Relaxed structures: TaSnSe4

A uniaxial stress strained a sheet of TaSnSe4 along a shortest lattice vector. Positive strain is tensile. The atoms and the rest of the lattice relaxed, so that the only stress is the imposed one.

A sheet of TaSnSe4, -3% uniaxial strain along a shortest lattice vector, relaxed in PBEsol (VASP):
6
Lattice="0 -6.803 0 3.5054 0 0 0 0 16.1404" pbc="T T F"
Se 1.753 -5.437 6.492
Se 0 -2.324 6.508
Ta 1.753 -3.401 8.07
Sn 0 0 8.07
Se 0 -4.479 9.633
Se 1.753 -1.366 9.648

A sheet of TaSnSe4, -1.5% uniaxial strain along a shortest lattice vector, relaxed in PBEsol (VASP):
6
Lattice="0 -6.7468 0 3.5596 0 0 0 0 16.1404" pbc="T T F"
Se 1.78 -5.417 6.501
Se 0 -2.315 6.515
Ta 1.78 -3.373 8.07
Sn 0 0 8.07
Se 0 -4.432 9.625
Se 1.78 -1.33 9.639

A sheet of TaSnSe4, +1.5% uniaxial strain along a shortest lattice vector, relaxed in PBEsol (VASP):
6
Lattice="0 -6.696 0 3.668 0 0 0 0 16.1404" pbc="T T F"
Se 1.834 -5.391 6.516
Se 0 -2.311 6.537
Ta 1.834 -3.348 8.07
Sn 0 0 8.07
Se 0 -4.385 9.604
Se 1.834 -1.305 9.625

A sheet of TaSnSe4, +3% uniaxial strain along a shortest lattice vector, relaxed in PBEsol (VASP):
6
Lattice="0 -6.6741 0 3.7222 0 0 0 0 16.1404" pbc="T T F"
Se 1.861 -5.376 6.524
Se 0 -2.308 6.548
Ta 1.861 -3.337 8.07
Sn 0 0 8.07
Se 0 -4.366 9.592
Se 1.861 -1.298 9.616

A sheet of TaSnSe4, +3% uniaxial strain along a shortest lattice vector, other dimensions held, relaxed in PBEsol (VASP):
6
Lattice="0 -6.717 0 3.7222 0 0 0 0 16.1404" pbc="T T F"
Se 1.861 -5.406 6.53
Se 0 -2.323 6.552
Ta 1.861 -3.359 8.07
Sn 0 0 8.07
Se 0 -4.394 9.588
Se 1.861 -1.312 9.61
